Crystal record: Rh7Si (Fm-3m)

Rh7Si was derived from Rh7Al (Fm-3m) by replacing Al by Si.

Method
VASP relaxed the cell in PBEsol, with PBE PAW potentials (Si, Rh_pv), a 450 eV cutoff, Gaussian smearing of 0.1 eV. A copy was also relaxed with the machine-learned potential PET-OMat-S and N12 (VASP).

Computing times, on virtual CPUs of a shared Intel Xeon server
Method | k-points | One run
PBEsol (VASP) | 9×9×9 | not given
N12 (VASP) | 9×9×9 | not given
r2SCAN (VASP) | 9×9×9 | not given
PET-OMat-S | n/a | under 1 s on 1 CPU
PBEsol+DMFT (w2dynamics) | 14×14×14 | 18 min on 8 CPUs
One run is the wall time to compute the 8-atom cell from scratch, at fixed geometry with those k-points, plus any analysis of its bands, orbitals and charges, which differs between methods. DMFT's k-points and times are for primitive cells, which can have fewer atoms, and one run covers its bands and all the iterations of its loop.

N12 is a nonseparable gradient functional of the Minnesota family, fitted to molecules and solids. The density of states is a broadened average over interpolated bands, and can be 20% or more from the value at the Fermi level itself.

Properties
Property | PBEsol | PET-OMat-S | N12
Formation energy (eV/atom) | −0.224 | −0.192 | −0.253
Volume per atom (Å³) | 13.30 | 13.78 | 13.47
Bulk modulus (GPa) | 287 | 244 | 268
Density of states at E_F (states/eV per atom) | 0.94 | n/a | 0.99
Shear modulus (GPa) | 154 | 125 | 136
Debye temperature from elasticity (K) | 507 | 462 | 479
Highest phonon at Γ (cm⁻¹) | 288 | 274 | n/a

It has no band gap in PBEsol, and the states at the Fermi level are mainly Rh d. Dynamical mean-field theory (PBEsol+DMFT in w2dynamics; U = 4.5 eV and J = 0.67 eV on Rh d) describes the paramagnet at 600 K. Such results depend on U and J. The paramagnet is a Fermi liquid. It has a mass enhancement of 1.2 and no large unscreened d moment.

Stability
At 0 K, PBEsol finds no imaginary vibration at the zone centre.

Structure
The crystal is cubic (Fm-3m). Its primitive cell in fractional coordinates:
a, b, c = 5.319, 5.319, 5.319 Å; α, β, γ = 60°, 60°, 60°
Si 0.5 0.5 0.5
Rh 0 0 0
Rh 0.5 0 0
Rh 0.5 0 0.5
Rh 0 0.5 0.5
Rh 0 0.5 0
Rh 0.5 0.5 0
Rh 0 0 0.5